Relaxed structures: Ag2CaPbCl6

In Ag2CaPbCl6, every Pb atom was replaced by Ge, Sr or Sn. Each began in the structure of Ag2CaPbCl6, and the atoms and the lattice relaxed within its symmetry.

Ag2CaPbCl6 (R3), relaxed in LDA (VASP):
{"group": "R3", "cell": {"a": 6.802, "c": 18.38}, "sites": [["Ag", "3a", 0, 0, 0.5007], ["Ag", "3a", 0, 0, 0.9945], ["Ca", "3a", 0, 0, 0.304], ["Cl", "9b", 0.021, 0.6761, 0.5688], ["Cl", "9b", 0.0496, 0.3504, 0.0667], ["Pb", "3a", 0, 0, 0.7993]]}

Ag2CaPbCl6 (R3), relaxed in vdW-DF3-opt2 (Quantum ESPRESSO):
{"group": "R3", "cell": {"a": 6.997, "c": 18.616}, "sites": [["Ag", "3a", 0, 0, 0.001], ["Ag", "3a", 0, 0, 0.4941], ["Ca", "3a", 0, 0, 0.6964], ["Cl", "9b", 0.0173, 0.6672, 0.766], ["Cl", "9b", 0.023, 0.3102, 0.6013], ["Pb", "3a", 0, 0, 0.2015]]}

Ag2CaGeCl6 (R3), relaxed in PBEsol (our DFT code):
{"group": "R3", "cell": {"a": 6.772, "c": 18.299}, "sites": [["Ag", "3a", 0, 0, 0.0062], ["Ag", "3a", 0, 0, 0.5009], ["Ca", "3a", 0, 0, 0.3045], ["Cl", "9b", 0.0008, 0.6953, 0.8968], ["Cl", "9b", 0.0079, 0.317, 0.3986], ["Ge", "3a", 0, 0, 0.8073]]}

Ag2CaGeCl6 (R3), relaxed in LDA (VASP):
{"group": "R3", "cell": {"a": 6.655, "c": 18.07}, "sites": [["Ag", "3a", 0, 0, 0.5007], ["Ag", "3a", 0, 0, 0.9972], ["Ca", "3a", 0, 0, 0.695], ["Cl", "9b", 0.002, 0.6931, 0.1022], ["Cl", "9b", 0.0206, 0.3492, 0.2674], ["Ge", "3a", 0, 0, 0.1931]]}

Ag2CaGeCl6 (R3), relaxed in vdW-DF3-opt2 (Quantum ESPRESSO):
{"group": "R3", "cell": {"a": 6.86, "c": 18.174}, "sites": [["Ag", "3a", 0, 0, 0.0101], ["Ag", "3a", 0, 0, 0.5068], ["Ca", "3a", 0, 0, 0.3034], ["Cl", "9b", 0.008, 0.6982, 0.8959], ["Cl", "9b", 0.0127, 0.318, 0.3974], ["Ge", "3a", 0, 0, 0.8051]]}

Ag2CaSrCl6 (R3), relaxed in PBEsol (our DFT code):
{"group": "R3", "cell": {"a": 6.874, "c": 18.894}, "sites": [["Ag", "3a", 0, 0, 0.0047], ["Ag", "3a", 0, 0, 0.4995], ["Ca", "3a", 0, 0, 0.6948], ["Cl", "9b", 0.0055, 0.6853, 0.0981], ["Cl", "9b", 0.0197, 0.3779, 0.2675], ["Sr", "3a", 0, 0, 0.1987]]}

Ag2CaSrCl6 (R3), relaxed in LDA (VASP):
{"group": "R3", "cell": {"a": 6.751, "c": 18.631}, "sites": [["Ag", "3a", 0, 0, 0.499], ["Ag", "3a", 0, 0, 0.9925], ["Ca", "3a", 0, 0, 0.3056], ["Cl", "9b", 0.0182, 0.6751, 0.569], ["Cl", "9b", 0.0466, 0.3488, 0.0667], ["Sr", "3a", 0, 0, 0.801]]}

Ag2CaSrCl6 (R3), relaxed in vdW-DF3-opt2 (Quantum ESPRESSO):
{"group": "R3", "cell": {"a": 6.94, "c": 18.903}, "sites": [["Ag", "3a", 0, 0, 0.0025], ["Ag", "3a", 0, 0, 0.4968], ["Ca", "3a", 0, 0, 0.6947], ["Cl", "9b", 0.0156, 0.668, 0.7657], ["Cl", "9b", 0.0186, 0.3111, 0.6017], ["Sr", "3a", 0, 0, 0.1986]]}

Ag2CaSnCl6 (R3), relaxed in LDA (VASP):
{"group": "R3", "cell": {"a": 6.779, "c": 18.301}, "sites": [["Ag", "3a", 0, 0, 0.5002], ["Ag", "3a", 0, 0, 0.9966], ["Ca", "3a", 0, 0, 0.3042], ["Cl", "9b", 0.0224, 0.6744, 0.5676], ["Cl", "9b", 0.043, 0.3512, 0.0666], ["Sn", "3a", 0, 0, 0.8016]]}

Ag2CaSnCl6 (R3), relaxed in vdW-DF3-opt2 (Quantum ESPRESSO):
{"group": "R3", "cell": {"a": 6.981, "c": 18.485}, "sites": [["Ag", "3a", 0, 0, 0.0019], ["Ag", "3a", 0, 0, 0.5062], ["Ca", "3a", 0, 0, 0.3033], ["Cl", "9b", 0.0022, 0.6874, 0.8994], ["Cl", "9b", 0.0407, 0.3579, 0.0651], ["Sn", "3a", 0, 0, 0.8002]]}
